LaCu2GaSn (P4/nmm)

The starting structure is a calculated one from the Open Quantum Materials Database.

How was it computed?
The geometry is from r2SCAN (our DFT code, 500 eV cutoff) under symmetry constraints. Single-point runs followed with the hybrid HISS (our DFT code). Values from PBEsol (our DFT code) and the machine-learned potential SevenNet-0 follow a separate relaxation.

Computing times, on virtual CPUs of a shared AMD EPYC server
Method | k-points | One run
r2SCAN (our DFT code) | 7×7×3 | 48 s on 1 CPU
r2SCAN (VASP) | 7×7×3 | not given
PBEsol (our DFT code) | 7×7×3 | 24 s on 1 CPU
rMS-RPBEl (VASP) | 7×7×3 | not given
r2SCAN+SOC (our DFT code) | 7×7×3 | 90 s on 2 CPUs
HSE06 (our DFT code) | 7×7×3 | 52 s on 6 CPUs
HISS (our DFT code) | 7×7×3 | 55 s on 6 CPUs
SevenNet-0 | n/a | under 1 s on 1 CPU
One run is the wall time to compute the 10-atom cell from scratch, at fixed geometry with those k-points, plus any analysis of its bands, orbitals and charges, which differs between methods.

HISS tends to make a metal's bands too wide and its moments too large, so a GGA is often nearer to measurement. HISS is a doubly range-separated hybrid on PBE, with exact exchange only at middle range. The density of states is a broadened average over interpolated bands, and can be 20% or more from the value at the Fermi level itself.

Where are the atoms?
The crystal is tetragonal, P4/nmm (No. 129, origin choice 1), with a = 4.400 Å, c = 10.249 Å. Its sites are Cu 2a (0, 0, 0), 2c (0, 1/2, 0.3871); Ga 2b (0, 0, 1/2); Sn 2c (0, 1/2, 0.1362); La 2c (1/2, 0, 0.2578).

What is known of its stability?
At 0 K, PBEsol finds it unstable against strain.

What does the calculation predict?
Formation energy (eV/atom): r2SCAN gives −0.512, PBEsol gives −0.496, SevenNet-0 gives −0.482
Volume per atom (Å³): r2SCAN gives 19.84, PBEsol gives 19.28, SevenNet-0 gives 20.08
Density of states at E_F (states/eV per atom): r2SCAN gives 0.43, PBEsol gives 0.44, HISS gives 0.36
Highest phonon at Γ (cm⁻¹): PBEsol gives 217, SevenNet-0 gives 190

It has no band gap in r2SCAN. It has none in HSE06 or HISS either. With 9×9×4 k-points in place of 7×7×3, r2SCAN gives a density of states at E_F of 0.39 states/eV per atom.